Relaxed structures: MnBi

The amount of Sb in MnBi was varied, by putting it in place of one Bi atom in cells of 32, 16 and 8 atoms. In each cell the atoms and the lattice relaxed.

MnBi (P63/mmc), spin-polarized, relaxed in LDA (VASP):
{"group": "P6_3/mmc", "cell": {"a": 4.138, "c": 5.493}, "sites": [["Bi", "2d", "1/3", "2/3", 0.75], ["Mn", "2a", 0, 0, 0]]}

MnBi (P63/mmc), spin-polarized, relaxed in r2SCAN (VASP) (doubtful):
{"group": "P6_3/mmc", "cell": {"a": 4.312, "c": 6.048}, "sites": [["Bi", "2d", "1/3", "2/3", 0.75], ["Mn", "2a", 0, 0, 0]]}

MnBi (P63/mmc), spin-polarized, relaxed in revPBE (SIESTA):
{"group": "P6_3/mmc", "cell": {"a": 4.363, "c": 5.955}, "sites": [["Bi", "2d", "1/3", "2/3", 0.75], ["Mn", "2a", 0, 0, 0]]}

Sb substituting for Bi in MnBi (P63/mmc), 6.25% Sb, spin-polarized, relaxed in LDA (VASP):
{"group": "P-6m2", "cell": {"a": 8.251, "c": 10.936}, "sites": [["Bi", "1b", 0, 0, 0.5], ["Bi", "2h", "1/3", "2/3", 0.2442], ["Bi", "3j", 0.001, 0.5005, 0], ["Bi", "3k", 0.0011, 0.5006, 0.5], ["Bi", "6n", 0.3337, 0.1669, 0.2504], ["Mn", "2i", "2/3", "1/3", 0.1247], ["Mn", "2i", "2/3", "1/3", 0.3759], ["Mn", "6n", 0.1616, 0.3232, 0.1222], ["Mn", "6n", 0.1677, 0.3353, 0.3744], ["Sb", "1a", 0, 0, 0]]}

Sb substituting for Bi in MnBi (P63/mmc), 12.5% Sb, spin-polarized, relaxed in LDA (VASP):
{"group": "Fmm2", "cell": {"a": 8.209, "b": 10.935, "c": 14.246}, "sites": [["Bi", "4a", 0, 0, 0.7919], ["Bi", "8b", 0.25, 0.25, 0.2083], ["Bi", "8c", 0, 0.2434, 0.9585], ["Bi", "8d", 0.2499, 0, 0.0411], ["Mn", "8c", 0, 0.1215, 0.1303], ["Mn", "8c", 0, 0.1255, 0.6238], ["Mn", "16e", 0.2405, 0.1229, 0.373], ["Sb", "4a", 0, 0, 0.292]]}

Sb substituting for Bi in MnBi (P63/mmc), 25% Sb, spin-polarized, relaxed in LDA (VASP):
8
Lattice="4.0726 0 0 -2.0363 3.527 0 0 0 10.8882" pbc="T T T"
Mn 0 0 0.09
Sb 2.036 1.176 1.361
Mn 0 0 2.632
Bi 0 2.351 4.028
Mn 0 0 5.431
Bi 2.036 1.176 6.805
Mn 0 0 8.179
Bi 0 2.351 9.582

Sb substituting for Bi in MnBi (P63/mmc), 25% Sb, spin-polarized, relaxed in r2SCAN (VASP) (doubtful):
8
Lattice="4.2645 0 0 -2.1323 3.6932 0 0 0 12.014" pbc="T T T"
Mn 0 0 0.07
Sb 2.132 1.231 1.502
Mn 0 0 2.933
Bi 0 2.462 4.474
Mn 0 0 5.984
Bi 2.132 1.231 7.509
Mn 0 0 9.033
Bi 0 2.462 10.544

Sb substituting for Bi in MnBi (P63/mmc), 25% Sb, spin-polarized, relaxed in revPBE (SIESTA) (doubtful):
8
Lattice="4.3083 0 0 -2.1542 3.7311 0 0 0 11.8604" pbc="T T T"
Mn 0 0 0.08
Sb 2.154 1.244 1.483
Mn 0 0 2.885
Bi 0 2.487 4.401
Mn 0 0 5.897
Bi 2.154 1.244 7.413
Mn 0 0 8.928
Bi 0 2.487 10.424
